Relaxed structures: Rh3Pb2S2

Biaxial strain was applied to Rh3Pb2S2 in the (0001) plane. Positive strain is tensile. Indices refer to the conventional cell of the ordered crystal (R-3m). The atoms and the rest of the lattice relaxed, so that the only stress is the imposed one.

Rh3Pb2S2 (R-3m), -2% biaxial strain in the (0001) plane, relaxed in PBEsol (GPAW):
{"group": "R-3m", "cell": {"a": 5.599, "c": 14.011}, "sites": [["Pb", "3a", 0, 0, 0], ["Pb", "3b", 0, 0, 0.5], ["Rh", "9d", 0, 0.5, 0.5], ["S", "6c", 0, 0, 0.2849]]}

Rh3Pb2S2 (R-3m), -1% biaxial strain in the (0001) plane, relaxed in PBEsol (GPAW):
{"group": "R-3m", "cell": {"a": 5.656, "c": 13.896}, "sites": [["Pb", "3a", 0, 0, 0], ["Pb", "3b", 0, 0, 0.5], ["Rh", "9d", 0, 0.5, 0.5], ["S", "6c", 0, 0, 0.2846]]}

Rh3Pb2S2 (R-3m), +1% biaxial strain in the (0001) plane, relaxed in PBEsol (GPAW):
{"group": "R-3m", "cell": {"a": 5.77, "c": 13.679}, "sites": [["Pb", "3a", 0, 0, 0], ["Pb", "3b", 0, 0, 0.5], ["Rh", "9d", 0, 0.5, 0.5], ["S", "6c", 0, 0, 0.2838]]}

Rh3Pb2S2 (R-3m), +2% biaxial strain in the (0001) plane, relaxed in PBEsol (GPAW):
{"group": "R-3m", "cell": {"a": 5.827, "c": 13.578}, "sites": [["Pb", "3a", 0, 0, 0], ["Pb", "3b", 0, 0, 0.5], ["Rh", "9d", 0, 0.5, 0.5], ["S", "6c", 0, 0, 0.2833]]}

Rh3Pb2S2 (R-3m), +2% biaxial strain in the (0001) plane, other dimensions held, relaxed in PBEsol (GPAW):
{"group": "R-3m", "cell": {"a": 5.827, "c": 13.786}, "sites": [["Pb", "3a", 0, 0, 0], ["Pb", "3b", 0, 0, 0.5], ["Rh", "9d", 0, 0.5, 0.5], ["S", "6c", 0, 0, 0.2822]]}
